Monoclinic Y2NiGe from first principles

The starting structure is a calculated one from the Alexandria database (agm003628629).

The geometry is from r2SCAN (our DFT code, 500 eV cutoff) under symmetry constraints. Values from PBEsol (our DFT code) and the machine-learned potential PET-OMat-S follow a separate relaxation.

Computing times, on virtual CPUs of a shared Intel Xeon server
Method | k-points | One run
r2SCAN (our DFT code) | 7×9×5 | 2.6 min on 1 CPU
r2SCAN (VASP) | 7×9×5 | not given
PBEsol (our DFT code) | 7×9×5 | 1.9 min on 1 CPU
r2SCAN+rVV10 (our DFT code) | 7×9×5 | 2.1 min on 1 CPU
PET-OMat-S | n/a | under 1 s on 1 CPU
One run is the wall time to compute the 8-atom cell from scratch, at fixed geometry with those k-points, plus any analysis of its bands, orbitals and charges, which differs between methods.

The properties listed below are for a state with no moment on Ni. The density of states is a broadened average over interpolated bands, and can be 20% or more from the value at the Fermi level itself.

The crystal is monoclinic, P21/m (No. 11), with a = 5.803 Å, b = 4.127 Å, c = 7.733 Å, β = 110.1°. Its sites are Ni 2e (0.371, 1/4, 0.717); Ge 2e (0.340, 1/4, 0.209); Y 2e (0.222, 3/4, 0.446), 2e (0.776, 1/4, 0.088).

Property | r2SCAN | PBEsol | PET-OMat-S
Formation energy (eV/atom) | −0.744 | −0.716 | −0.697
Volume per atom (Å³) | 21.73 | 21.02 | 21.79
Bulk modulus (GPa) | n/a | 85 | 75
Density of states at E_F (states/eV per atom) | 0.34 | 0.52 | n/a
Shear modulus (GPa) | n/a | 42 | 36
Debye temperature from elasticity (K) | n/a | 316 | 294
Highest phonon at Γ (cm⁻¹) | n/a | 199 | 185

It has no band gap in r2SCAN.

At 0 K, PBEsol finds no imaginary vibration at the zone centre.